Relaxed structures: W2Ir9Ni

One point defect at a time was put into W2Ir9Ni: Ir-on-Ni antisite; W vacancy. The perfect cell has 48 atoms. Its lattice was held, and the atoms relaxed.

W2Ir9Ni (P4/mmm), relaxed in r2SCAN:
{"group": "P4/mmm", "cell": {"a": 3.849, "c": 11.481}, "sites": [["Ir", "1c", 0.5, 0.5, 0], ["Ir", "2e", 0, 0.5, 0.5], ["Ir", "2h", 0.5, 0.5, 0.3334], ["Ir", "4i", 0, 0.5, 0.1672], ["Ni", "1a", 0, 0, 0], ["W", "2g", 0, 0, 0.3247]]}

W2Ir9Ni (P4/mmm), relaxed in PBEsol:
{"group": "P4/mmm", "cell": {"a": 3.834, "c": 11.436}, "sites": [["Ir", "1c", 0.5, 0.5, 0], ["Ir", "2e", 0, 0.5, 0.5], ["Ir", "2h", 0.5, 0.5, 0.3331], ["Ir", "4i", 0, 0.5, 0.1667], ["Ni", "1a", 0, 0, 0], ["W", "2g", 0, 0, 0.3252]]}

W2Ir9Ni (P4/mmm), relaxed in r2SCAN+rVV10:
{"group": "P4/mmm", "cell": {"a": 3.838, "c": 11.447}, "sites": [["Ir", "1c", 0.5, 0.5, 0], ["Ir", "2e", 0, 0.5, 0.5], ["Ir", "2h", 0.5, 0.5, 0.3332], ["Ir", "4i", 0, 0.5, 0.1669], ["Ni", "1a", 0, 0, 0], ["W", "2g", 0, 0, 0.3248]]}

A neutral Ir-on-Ni antisite in W2Ir9Ni (P4/mmm), 48-atom cell, relaxed in r2SCAN:
{"group": "I4/mmm", "cell": {"a": 7.697, "c": 22.962}, "sites": [["Ir", "2a", 0, 0, 0], ["Ir", "8h", 0.2489, 0.2489, 0.5], ["Ir", "16m", 0.25, 0.25, 0.1667], ["Ir", "16n", 0, 0.2497, 0.4162], ["Ir", "16n", 0, 0.2498, 0.0841], ["Ir", "16n", 0, 0.2499, 0.2501], ["Ni", "2b", 0, 0, 0.5], ["Ni", "4c", 0, 0.5, 0], ["W", "4e", 0, 0, 0.1636], ["W", "4e", 0, 0, 0.3374], ["W", "8g", 0, 0.5, 0.1629]]}

A neutral Ir-on-Ni antisite in W2Ir9Ni (P4/mmm), 48-atom cell, relaxed in PBEsol:
{"group": "I4/mmm", "cell": {"a": 7.669, "c": 22.873}, "sites": [["Ir", "2a", 0, 0, 0], ["Ir", "8h", 0.2492, 0.2492, 0.5], ["Ir", "16m", 0.25, 0.25, 0.3334], ["Ir", "16n", 0, 0.2498, 0.4165], ["Ir", "16n", 0, 0.2499, 0.0839], ["Ir", "16n", 0, 0.2499, 0.2501], ["Ni", "2b", 0, 0, 0.5], ["Ni", "4c", 0, 0.5, 0], ["W", "4e", 0, 0, 0.1637], ["W", "4e", 0, 0, 0.3372], ["W", "8g", 0, 0.5, 0.1632]]}

A neutral Ir-on-Ni antisite in W2Ir9Ni (P4/mmm), 48-atom cell, relaxed in r2SCAN+rVV10:
{"group": "I4/mmm", "cell": {"a": 7.675, "c": 22.895}, "sites": [["Ir", "2a", 0, 0, 0], ["Ir", "8h", 0.2489, 0.2489, 0.5], ["Ir", "16m", 0.25, 0.25, 0.1667], ["Ir", "16n", 0, 0.2497, 0.4164], ["Ir", "16n", 0, 0.2499, 0.084], ["Ir", "16n", 0, 0.2499, 0.2501], ["Ni", "2b", 0, 0, 0.5], ["Ni", "4c", 0, 0.5, 0], ["W", "4e", 0, 0, 0.1636], ["W", "4e", 0, 0, 0.3373], ["W", "8g", 0, 0.5, 0.163]]}

A neutral W vacancy in W2Ir9Ni (P4/mmm), 48-atom cell, relaxed in r2SCAN:
{"group": "I4mm", "cell": {"a": 7.697, "c": 22.962}, "sites": [["Ir", "8c", 0.2493, 0.2493, 0.5001], ["Ir", "8c", 0.2494, 0.2494, 0.8335], ["Ir", "8c", 0.2495, 0.2495, 0.1667], ["Ir", "8d", 0, 0.2459, 0.0837], ["Ir", "8d", 0, 0.2491, 0.5832], ["Ir", "8d", 0, 0.2492, 0.7502], ["Ir", "8d", 0, 0.2493, 0.4163], ["Ir", "8d", 0, 0.2502, 0.9168], ["Ir", "8d", 0, 0.2508, 0.2502], ["Ni", "2a", 0, 0, 0.0012], ["Ni", "2a", 0, 0, 0.4998], ["Ni", "4b", 0, 0.5, 0.0022], ["W", "2a", 0, 0, 0.3353], ["W", "2a", 0, 0, 0.6624], ["W", "2a", 0, 0, 0.8376], ["W", "4b", 0, 0.5, 0.1619], ["W", "4b", 0, 0.5, 0.3349]]}

A neutral W vacancy in W2Ir9Ni (P4/mmm), 48-atom cell, relaxed in PBEsol:
{"group": "I4mm", "cell": {"a": 7.669, "c": 22.873}, "sites": [["Ir", "8c", 0.2493, 0.2493, 0.1666], ["Ir", "8c", 0.2495, 0.2495, 0.5002], ["Ir", "8c", 0.2496, 0.2496, 0.8336], ["Ir", "8d", 0, 0.2461, 0.0835], ["Ir", "8d", 0, 0.2492, 0.7501], ["Ir", "8d", 0, 0.2494, 0.583], ["Ir", "8d", 0, 0.2494, 0.4166], ["Ir", "8d", 0, 0.2502, 0.917], ["Ir", "8d", 0, 0.2504, 0.2501], ["Ni", "2a", 0, 0, 0.0011], ["Ni", "2a", 0, 0, 0.4999], ["Ni", "4b", 0, 0.5, 0.0022], ["W", "2a", 0, 0, 0.3353], ["W", "2a", 0, 0, 0.6627], ["W", "2a", 0, 0, 0.8374], ["W", "4b", 0, 0.5, 0.1624], ["W", "4b", 0, 0.5, 0.3348]]}

A neutral W vacancy in W2Ir9Ni (P4/mmm), 48-atom cell, relaxed in r2SCAN+rVV10:
{"group": "I4mm", "cell": {"a": 7.675, "c": 22.895}, "sites": [["Ir", "8c", 0.2493, 0.2493, 0.1666], ["Ir", "8c", 0.2493, 0.2493, 0.5002], ["Ir", "8c", 0.2495, 0.2495, 0.8335], ["Ir", "8d", 0, 0.2457, 0.0837], ["Ir", "8d", 0, 0.2491, 0.5831], ["Ir", "8d", 0, 0.2491, 0.7502], ["Ir", "8d", 0, 0.2494, 0.4164], ["Ir", "8d", 0, 0.2502, 0.917], ["Ir", "8d", 0, 0.2505, 0.2501], ["Ni", "2a", 0, 0, 0.0011], ["Ni", "2a", 0, 0, 0.4998], ["Ni", "4b", 0, 0.5, 0.0022], ["W", "2a", 0, 0, 0.3353], ["W", "2a", 0, 0, 0.6625], ["W", "2a", 0, 0, 0.8375], ["W", "4b", 0, 0.5, 0.1621], ["W", "4b", 0, 0.5, 0.3349]]}
